Computed properties of Na2MoO2Te2 (C2/c)

Na2MoO2Te2 was derived from K2MoO2S2 (C2/c) by replacing K by Na, then replacing S by Te.

We optimised the atoms and lattice with plane-wave PBEsol, keeping the symmetry. For comparison we relaxed it with the hybrid HSE06 and r2SCAN.

Computing times, on virtual CPUs of a shared Intel Xeon server
Method | k-points | One run
PBEsol | 5×5×4 | 3.9 min on 1 CPU
r2SCAN | 5×5×4 | 2.9 min on 1 CPU
HISS | 3×3×2 | 2.4 min on 2 CPUs
HSE06 | 3×3×2 | 2.1 min on 2 CPUs
One run is the wall time to compute the 14-atom cell from scratch, at fixed geometry with those k-points, plus any analysis of its bands, orbitals and charges, which differs between methods. Semilocal runs correct the energies, forces and stresses of HISS and HSE06 for a coarse k-mesh, and a single run's time leaves them out.

An atom moved by 1.1 Å as the cell relaxed, so its bonds may not be those that it was built with. The cell's proportions changed by 59% as it relaxed. Spin-orbit coupling is left out of the properties listed below, though the crystal holds Te. The HSE06 k-mesh is coarse, which can put its gap about 0.05 eV off.

Band gap (eV): PBEsol gives 1.11, HSE06 gives 1.76, r2SCAN gives 1.33
Formation energy (eV/atom): PBEsol gives −1.139, HSE06 gives −1.210, r2SCAN gives −1.320
Volume per atom (Å³): PBEsol gives 26.73, HSE06 gives 28.30, r2SCAN gives 27.59
Mean static permittivity: r2SCAN gives 7.2

In PBEsol the gap is indirect; the valence edge is mainly Te p. The machine-learned potential SevenNet-l3i5 has no result, as it relaxes the crystal to another structure.

At 0 K, PBEsol finds no imaginary vibration at the zone centre.

The crystal is monoclinic (C2/c). Its primitive cell in extended XYZ format, in Å:
14
Lattice="5.9831 -3.0516 -1.1555 5.9831 3.0516 -1.1555 -6.9952 0 11.5978" pbc="T T T"
O 1.742 -0.724 8.568
O 3.229 0.724 0.719
O -0.269 -0.724 6.518
O 5.24 0.724 2.769
Te 2.837 -1.76 3.288
Te 2.134 1.76 5.999
Te 5.632 -1.76 0.2
Te -0.661 1.76 9.087
Na -3.42 0.207 10.007
Na 8.391 -0.207 -0.721
Na 4.894 0.207 5.078
Na 0.078 -0.207 4.209
Mo 0.737 0.256 7.543
Mo 4.234 -0.256 1.744